Tetragonal PbCO4 from first principles

The starting structure is that of PbO2 (Pbcn), with half of the Pb replaced by C in one ordered arrangement.

Structure relaxed by PBE in the program VASP. Relaxed separately: the machine-learned potential MACE-MPA-0.

Computing times, on virtual CPUs of a shared server
Method | k-points | One run
PBE (VASP) | 8×6×6 | 3.2 min on 1 CPU
r2SCAN (VASP) | 8×6×6 | 3.6 min on 2 CPUs
MACE-MPA-0 | n/a | under 1 s on 1 CPU
One run is the wall time to compute the 12-atom cell from scratch, at fixed geometry with those k-points, plus any analysis of its bands, orbitals and charges, which differs between methods.

A machine-learned potential finds that this structure, once disturbed, distorts and gains at least 306 meV per atom. The density of states is a broadened average over interpolated bands, and can be 20% or more from the value at the Fermi level itself. The formation energy's elemental references include diamond-cubic C. A review of the runs doubts the density of states from PBE (VASP), as the average over energy may be far from the value at the Fermi level itself, and can even change the other way.

Property | Method and value
Formation energy (eV/atom) | PBE gives −0.771, MACE-MPA-0 gives −0.993
Volume per atom (Å³) | PBE gives 11.61, MACE-MPA-0 gives 12.44
Bulk modulus (GPa) | MACE-MPA-0 gives 56
Density of states within 0.4 eV of E_F (states/eV per atom) | PBE gives 0.68

It has no band gap in PBE, and the states at the Fermi level are mainly O p. Local-orbital LDA in the program CP2K disagrees on the volume per atom, giving 10.00 Å³.

At 0 K, MACE-MPA-0 finds no imaginary vibration in a supercell of 24 atoms.

The crystal is tetragonal (P4/nbm). Its primitive cell in fractional coordinates:
a, b, c = 4.283, 5.702, 5.702 Å; α, β, γ = 90°, 90°, 90°
C 0 0.5 0.25
C 0 0 0.75
O 0.1947 0.6378 0.1122
O 0.1947 0.3622 0.3878
O 0.8053 0.6378 0.3878
O 0.8053 0.3622 0.1122
O 0.8053 0.8622 0.8878
O 0.8053 0.1378 0.6122
O 0.1947 0.8622 0.6122
O 0.1947 0.1378 0.8878
Pb 0.5 0 0.25
Pb 0.5 0.5 0.75